Relaxed structures: PtVSi

Films of PtVSi with (10-10) faces were cut to different thicknesses. Each has the bulk's composition, and bare surfaces. Indices refer to the conventional cell of the ordered crystal (P63/mmc). The in-plane lattice was held at the bulk's, and all atoms relaxed.

PtVSi (P63/mmc), spin-polarized, relaxed in PBEsol (GPAW):
{"group": "P6_3/mmc", "cell": {"a": 4.21, "c": 5.305}, "sites": [["Pt", "2c", "1/3", "2/3", 0.25], ["Si", "2d", "1/3", "2/3", 0.75], ["V", "2a", 0, 0, 0]]}

The (10-10) surface of PtVSi (P63/mmc), 3.6 Å film, spin-polarized, relaxed in PBEsol (GPAW):
6
Lattice="4.2105 0 0 0 5.3055 0 0 0 15.4267" pbc="T T F"
Pt 0 1.326 6.511
Si 0 3.979 6.551
V 2.105 0 7.713
V 2.105 2.653 7.713
Si 0 1.326 8.876
Pt 0 3.979 8.916

The (10-10) surface of PtVSi (P63/mmc), 7.3 Å film, spin-polarized, relaxed in PBEsol (GPAW):
12
Lattice="4.2105 0 0 0 5.3055 0 0 0 19.0667" pbc="T T F"
Pt 0 1.326 6.568
Si 0 3.979 6.573
V 2.105 2.813 7.587
V 2.105 5.145 7.587
Si 0 1.326 8.881
Pt 0 3.979 9.085
Pt 2.105 1.326 9.982
Si 2.105 3.979 10.185
V 0 0.16 11.48
V 0 2.493 11.48
Si 2.105 1.326 12.494
Pt 2.105 3.979 12.499

The (10-10) surface of PtVSi (P63/mmc), 10.9 Å film, spin-polarized, relaxed in PBEsol (GPAW):
18
Lattice="4.2105 0 0 0 5.3055 0 0 0 22.7067" pbc="T T F"
Si 0 3.979 6.506
Pt 0 1.326 6.578
V 2.105 2.803 7.588
V 2.105 5.155 7.588
Si 0 1.326 8.901
Pt 0 3.979 8.976
Pt 2.105 1.326 10.026
Si 2.105 3.979 10.222
V 0 0 11.353
V 0 2.653 11.353
Si 2.105 1.326 12.485
Pt 2.105 3.979 12.681
Pt 0 1.326 13.731
Si 0 3.979 13.805
V 2.105 0.151 15.119
V 2.105 2.502 15.119
Pt 0 3.979 16.129
Si 0 1.326 16.201

The (10-10) surface of PtVSi (P63/mmc), 14.6 Å film, spin-polarized, relaxed in PBEsol (GPAW):
24
Lattice="4.2105 0 0 0 5.3055 0 0 0 26.3467" pbc="T T F"
Si 0 3.979 6.507
Pt 0 1.326 6.554
V 2.105 2.807 7.562
V 2.105 5.152 7.562
Si 0 1.326 8.877
Pt 0 3.979 8.991
Pt 2.105 1.326 9.992
Si 2.105 3.979 10.127
V 0 0.09 11.39
V 0 2.563 11.39
Si 2.105 1.326 12.516
Pt 2.105 3.979 12.508
Pt 0 1.326 13.839
Si 0 3.979 13.831
V 2.105 2.743 14.956
V 2.105 5.215 14.956
Si 0 1.326 16.22
Pt 0 3.979 16.355
Pt 2.105 1.326 17.356
Si 2.105 3.979 17.47
V 0 0.154 18.785
V 0 2.499 18.785
Si 2.105 1.326 19.84
Pt 2.105 3.979 19.793
